Crystal record: Sr3Zr2RuO9 (Cmmm)

This crystal was modelled from Sr3Ti2RuO9 (Cmmm; itself made from SrTiO3 by substitution) by replacing Ti by Zr.

The geometry is from PBEsol (our DFT code, 420 eV cutoff) under symmetry constraints. Values from the hybrid HSE06 (our DFT code) and the machine-learned potential MACE-MPA-0 follow a separate relaxation.

Computing times, on virtual CPUs of a shared AMD EPYC server
Method | k-points | One run
PBEsol (our DFT code) | 6×6×8 | 2 min on 1 CPU
MGGAC (VASP) | 6×6×8 | not given
r2SCAN (our DFT code) | 6×6×8 | 77 s on 2 CPUs
HSE06 (our DFT code) | 6×6×8 | 59 s on 16 CPUs
MACE-MPA-0 | n/a | under 1 s on 1 CPU
PBEsol+DMFT (w2dynamics) | 8×6×6 | not given
One run is the wall time to compute the 15-atom cell from scratch, at fixed geometry with those k-points, plus any analysis of its bands, orbitals and charges, which differs between methods. DMFT's k-points and times are for primitive cells, which can have fewer atoms, and one run covers its bands and all the iterations of its loop.

A machine-learned potential finds that this structure, once disturbed, distorts and gains at least 10 meV per atom. HSE06 tends to make a metal's bands too wide and its moments too large, so a GGA is often nearer to measurement. The density of states is a broadened average over interpolated bands, and can be 20% or more from the value at the Fermi level itself. The spins were started parallel, and another order may lie lower.

The crystal is orthorhombic (Cmmm). Its primitive cell in extended XYZ format, in Å:
15
Lattice="2.8698 -8.6357 0 2.8698 8.6357 0 0 0 4.047" pbc="T T T"
O 2.87 -5.967 0
O 4.248 1.395 2.023
O 1.491 1.395 2.023
O 2.87 5.967 0
O 1.435 4.318 2.023
O 1.435 -4.318 2.023
O 2.87 0 0
O 1.491 -1.395 2.023
O 4.248 -1.395 2.023
Zr 2.87 -5.774 2.023
Zr 2.87 5.774 2.023
Sr 0 0 0
Sr 2.87 2.642 0
Sr 2.87 -2.642 0
Ru 2.87 0 2.023

At 0 K, PBEsol finds it unstable, with imaginary vibration at the zone centre (down to 93i cm⁻¹).

Method | Formation energy (eV/atom) | Spin moment per atom (μB) | Volume per atom (Å³) | Density of states within 0.4 eV of E_F (states/eV per atom)
PBEsol | −2.841 | 0.13 | 13.37 | 0.21
HSE06 | −2.867 | 0.13 | 13.46 | 0.06
MACE-MPA-0 | −2.879 | n/a | 14.12 | n/a

It has no band gap in PBEsol, and the states at the Fermi level are mainly Ru d and O p. It has none in HSE06 either. Dynamical mean-field theory (PBEsol+DMFT in w2dynamics; U = 4.8 eV and J = 0.62 eV on Ru d; a static U of 8 eV on O p) describes the paramagnet at 600 K. Such results depend on U and J, and some true Mott insulators stay metals. The paramagnet is a bad metal, in which d electrons of Ru scatter too strongly to form quasiparticles, so it has no mass enhancement. It has unscreened d moments of up to 1.6 μB.